Relaxed structures: HfZr2N3

The amount of F in HfZr2N3 was varied, by putting it in place of one N atom (next to 6 Zr) in cells of 24 and 12 atoms. In each cell the atoms and the lattice relaxed.

HfZr2N3 (P-3m1), relaxed in LDA (VASP):
{"group": "P-3m1", "cell": {"a": 3.185, "c": 7.824}, "sites": [["Hf", "1a", 0, 0, 0], ["N", "1b", 0, 0, 0.5], ["N", "2d", "1/3", "2/3", 0.16], ["Zr", "2d", "1/3", "2/3", 0.6666]]}

F substituting for N (next to 6 Zr) in HfZr2N3 (P-3m1), 8.33% F, relaxed in LDA (VASP):
{"group": "P-3m1", "cell": {"a": 6.386, "c": 7.862}, "sites": [["F", "1b", 0, 0, 0.5], ["Hf", "1a", 0, 0, 0], ["Hf", "3e", 0, 0.5, 0], ["N", "2d", "1/3", "2/3", 0.8453], ["N", "3f", 0, 0.5, 0.5], ["N", "6i", 0.1656, 0.3312, 0.1611], ["Zr", "2d", "1/3", "2/3", 0.3348], ["Zr", "6i", 0.1766, 0.3532, 0.6753]]}

F substituting for N (next to 6 Zr) in HfZr2N3 (P-3m1), 16.7% F, relaxed in LDA (VASP):
12
Lattice="3.1627 0 0 -1.5814 2.739 0 0 0 16.4093" pbc="T T T"
N 0 1.826 1.081
Zr 1.581 0.913 2.388
F 0 0 4.102
Zr 0 1.826 5.817
N 1.581 0.913 7.123
Hf 0 0 8.344
N 0 1.826 9.632
Zr 1.581 0.913 11.018
N 0 0 12.307
Zr 0 1.826 13.595
N 1.581 0.913 14.982
Hf 0 0 16.27
